Relaxed structures: Mg2Cd2Zn2Se5S

In Mg2Cd2Zn2Se5S, every Se atom was replaced by O or Te. Each began in the structure of Mg2Cd2Zn2Se5S, and the atoms and the lattice relaxed within its symmetry.

Mg2Cd2Zn2SO5 (C2), relaxed in PBEsol:
{"group": "C2", "cell": {"a": 4.895, "b": 14.538, "c": 4.872, "beta": 90.12}, "sites": [["Cd", "4c", 0.2499, 0.7509, 0.7391], ["Mg", "4c", 0.2247, 0.0884, 0.7785], ["O", "2a", 0, 0.0006, 0], ["O", "2a", 0, 0.3404, 0], ["O", "2a", 0, 0.6591, 0], ["O", "2b", 0, 0.1555, 0.5], ["O", "2b", 0, 0.8441, 0.5], ["S", "2b", 0, 0.4945, 0.5], ["Zn", "4c", 0.2249, 0.9137, 0.2208]]}

Mg2Cd2Zn2Te5S (C2), relaxed in PBEsol:
{"group": "C2", "cell": {"a": 6.198, "b": 18.646, "c": 6.193, "beta": 90.46}, "sites": [["Cd", "4c", 0.2499, 0.753, 0.7603], ["Mg", "4c", 0.2297, 0.5712, 0.2759], ["S", "2b", 0, 0.4922, 0.5], ["Te", "2a", 0, 0.3477, 0], ["Te", "2a", 0, 0.6595, 0], ["Te", "2a", 0, 0.9962, 0], ["Te", "2b", 0, 0.1637, 0.5], ["Te", "2b", 0, 0.8443, 0.5], ["Zn", "4c", 0.2361, 0.424, 0.7321]]}
